Relaxed structures: Co4MgGe

In Co4MgGe, every Co atom was replaced by Ag or Au. Each began in the structure of Co4MgGe, and the atoms and the lattice relaxed within its symmetry.

Co4MgGe (P-6m2), spin-polarized, unstable to distortion according to a learned potential, relaxed in PBE (GPAW):
{"group": "P-6m2", "cell": {"a": 4.145, "c": 4.926}, "sites": [["Co", "1c", "1/3", "2/3", 0], ["Co", "1f", "2/3", "1/3", 0.5], ["Co", "2g", 0, 0, 0.2488], ["Ge", "1e", "2/3", "1/3", 0], ["Mg", "1d", "1/3", "2/3", 0.5]]}

Co4MgGe (P-6m2), spin-polarized, unstable to distortion according to a learned potential, relaxed in PW91 (VASP):
{"group": "P-6m2", "cell": {"a": 4.134, "c": 4.906}, "sites": [["Co", "1c", "1/3", "2/3", 0], ["Co", "1f", "2/3", "1/3", 0.5], ["Co", "2g", 0, 0, 0.248], ["Ge", "1e", "2/3", "1/3", 0], ["Mg", "1d", "1/3", "2/3", 0.5]]}

Ag4MgGe (P-6m2), unstable to distortion according to a learned potential, relaxed in PW91 (VASP):
{"group": "P-6m2", "cell": {"a": 4.676, "c": 5.758}, "sites": [["Ag", "1c", "1/3", "2/3", 0], ["Ag", "1f", "2/3", "1/3", 0.5], ["Ag", "2g", 0, 0, 0.2545], ["Ge", "1e", "2/3", "1/3", 0], ["Mg", "1d", "1/3", "2/3", 0.5]]}

Au4MgGe (P-6m2), unstable to distortion according to a learned potential, relaxed in PW91 (VASP):
{"group": "P-6m2", "cell": {"a": 4.721, "c": 5.69}, "sites": [["Au", "1c", "1/3", "2/3", 0], ["Au", "1f", "2/3", "1/3", 0.5], ["Au", "2g", 0, 0, 0.2553], ["Ge", "1e", "2/3", "1/3", 0], ["Mg", "1d", "1/3", "2/3", 0.5]]}
